Relaxed structures: Nb2Fe3Co

In Nb2Fe3Co, one Fe atom in 18 was replaced by Al, Cu or Zn. All runs used one cell of 36 atoms, in which the atoms and the lattice relaxed.

Nb2Fe3Co (P63/mmc), spin-polarized, relaxed in r2SCAN:
{"group": "P6_3/mmc", "cell": {"a": 4.887, "c": 7.892}, "sites": [["Co", "2a", 0, 0, 0], ["Fe", "6h", 0.1685, 0.3369, 0.75], ["Nb", "4f", "1/3", "2/3", 0.0561]]}

Al substituting for Fe in Nb2Fe3Co (P63/mmc), 1 in 18, spin-polarized, relaxed in r2SCAN:
{"group": "Amm2", "cell": {"a": 7.897, "b": 14.65, "c": 8.498}, "sites": [["Al", "2a", 0, 0, 0.1647], ["Co", "4c", 0.2514, 0, 0.3368], ["Co", "8f", 0.2489, 0.1669, 0.8328], ["Fe", "2b", 0.5, 0, 0.5026], ["Fe", "4d", 0, 0.0833, 0.9135], ["Fe", "4d", 0, 0.0839, 0.4213], ["Fe", "4d", 0, 0.1685, 0.6646], ["Fe", "4d", 0, 0.2489, 0.4174], ["Fe", "4e", 0.5, 0.0828, 0.7494], ["Fe", "4e", 0.5, 0.0842, 0.2495], ["Fe", "4e", 0.5, 0.1671, 0.0016], ["Fe", "4e", 0.5, 0.2493, 0.2484], ["Nb", "4c", 0.1927, 0, 0.6673], ["Nb", "4c", 0.3113, 0, 0.9998], ["Nb", "8f", 0.1948, 0.1658, 0.1666], ["Nb", "8f", 0.3058, 0.1662, 0.499]]}

Al substituting for Fe in Nb2Fe3Co (P63/mmc), 1 in 18, spin-polarized, relaxed in PBEsol:
{"group": "Amm2", "cell": {"a": 7.823, "b": 14.128, "c": 8.138}, "sites": [["Al", "2b", 0.5, 0, 0.4999], ["Co", "4c", 0.2476, 0, 0.6699], ["Co", "8f", 0.2502, 0.1667, 0.166], ["Fe", "2a", 0, 0, 0.834], ["Fe", "4d", 0, 0.0821, 0.0817], ["Fe", "4d", 0, 0.0839, 0.5796], ["Fe", "4d", 0, 0.1666, 0.3353], ["Fe", "4d", 0, 0.2487, 0.5818], ["Fe", "4e", 0.5, 0.0831, 0.2465], ["Fe", "4e", 0.5, 0.0862, 0.7581], ["Fe", "4e", 0.5, 0.1653, 0.999], ["Fe", "4e", 0.5, 0.2488, 0.7518], ["Nb", "4c", 0.184, 0, 0.3327], ["Nb", "4c", 0.3156, 0, 0.0034], ["Nb", "8f", 0.183, 0.1648, 0.8323], ["Nb", "8f", 0.3152, 0.1703, 0.4983]]}

Cu substituting for Fe in Nb2Fe3Co (P63/mmc), 1 in 18, spin-polarized, relaxed in r2SCAN:
{"group": "Amm2", "cell": {"a": 7.882, "b": 14.592, "c": 8.492}, "sites": [["Co", "4c", 0.2494, 0, 0.669], ["Co", "8f", 0.251, 0.1668, 0.1665], ["Cu", "2b", 0.5, 0, 0.4952], ["Fe", "2a", 0, 0, 0.8375], ["Fe", "4d", 0, 0.0829, 0.0832], ["Fe", "4d", 0, 0.0837, 0.5831], ["Fe", "4d", 0, 0.1664, 0.3355], ["Fe", "4d", 0, 0.2487, 0.5821], ["Fe", "4e", 0.5, 0.083, 0.2471], ["Fe", "4e", 0.5, 0.084, 0.7513], ["Fe", "4e", 0.5, 0.1685, 0.997], ["Fe", "4e", 0.5, 0.2492, 0.7507], ["Nb", "4c", 0.1927, 0, 0.3329], ["Nb", "4c", 0.3076, 0, 0.9997], ["Nb", "8f", 0.1946, 0.1667, 0.8337], ["Nb", "8f", 0.3046, 0.1651, 0.5008]]}

Cu substituting for Fe in Nb2Fe3Co (P63/mmc), 1 in 18, spin-polarized, relaxed in PBEsol:
{"group": "Amm2", "cell": {"a": 7.801, "b": 14.079, "c": 8.151}, "sites": [["Co", "4c", 0.2513, 0, 0.3372], ["Co", "8f", 0.2493, 0.1667, 0.832], ["Cu", "2a", 0, 0, 0.1639], ["Fe", "2b", 0.5, 0, 0.5013], ["Fe", "4d", 0, 0.0823, 0.9113], ["Fe", "4d", 0, 0.085, 0.4213], ["Fe", "4d", 0, 0.1658, 0.6637], ["Fe", "4d", 0, 0.2487, 0.4174], ["Fe", "4e", 0.5, 0.0818, 0.7495], ["Fe", "4e", 0.5, 0.0845, 0.2483], ["Fe", "4e", 0.5, 0.1662, 0.002], ["Fe", "4e", 0.5, 0.2487, 0.249], ["Nb", "4c", 0.1851, 0, 0.6678], ["Nb", "4c", 0.3145, 0, 0.0005], ["Nb", "8f", 0.1842, 0.1675, 0.167], ["Nb", "8f", 0.3165, 0.1669, 0.5008]]}

Zn substituting for Fe in Nb2Fe3Co (P63/mmc), 1 in 18, spin-polarized, relaxed in r2SCAN:
{"group": "Amm2", "cell": {"a": 7.89, "b": 14.625, "c": 8.503}, "sites": [["Co", "4c", 0.2518, 0, 0.3368], ["Co", "8f", 0.249, 0.1669, 0.8331], ["Fe", "2b", 0.5, 0, 0.5035], ["Fe", "4d", 0, 0.0834, 0.9127], ["Fe", "4d", 0, 0.084, 0.4201], ["Fe", "4d", 0, 0.1687, 0.664], ["Fe", "4d", 0, 0.2489, 0.4173], ["Fe", "4e", 0.5, 0.083, 0.7496], ["Fe", "4e", 0.5, 0.084, 0.2496], ["Fe", "4e", 0.5, 0.1668, 0.0018], ["Fe", "4e", 0.5, 0.249, 0.2485], ["Nb", "4c", 0.1924, 0, 0.667], ["Nb", "4c", 0.3102, 0, 0.9994], ["Nb", "8f", 0.1957, 0.1657, 0.1669], ["Nb", "8f", 0.3057, 0.1665, 0.4998], ["Zn", "2a", 0, 0, 0.1632]]}

Zn substituting for Fe in Nb2Fe3Co (P63/mmc), 1 in 18, spin-polarized, relaxed in PBEsol:
{"group": "Amm2", "cell": {"a": 7.812, "b": 14.103, "c": 8.151}, "sites": [["Co", "4c", 0.2526, 0, 0.3384], ["Co", "8f", 0.2496, 0.1668, 0.8319], ["Fe", "2b", 0.5, 0, 0.5011], ["Fe", "4d", 0, 0.0828, 0.911], ["Fe", "4d", 0, 0.0857, 0.4234], ["Fe", "4d", 0, 0.1655, 0.6644], ["Fe", "4d", 0, 0.2488, 0.4178], ["Fe", "4e", 0.5, 0.0819, 0.7492], ["Fe", "4e", 0.5, 0.0841, 0.2473], ["Fe", "4e", 0.5, 0.1663, 0.0019], ["Fe", "4e", 0.5, 0.2487, 0.2487], ["Nb", "4c", 0.185, 0, 0.6694], ["Nb", "4c", 0.3156, 0, 0.0001], ["Nb", "8f", 0.1847, 0.1693, 0.1659], ["Nb", "8f", 0.3169, 0.1658, 0.4998], ["Zn", "2a", 0, 0, 0.1649]]}
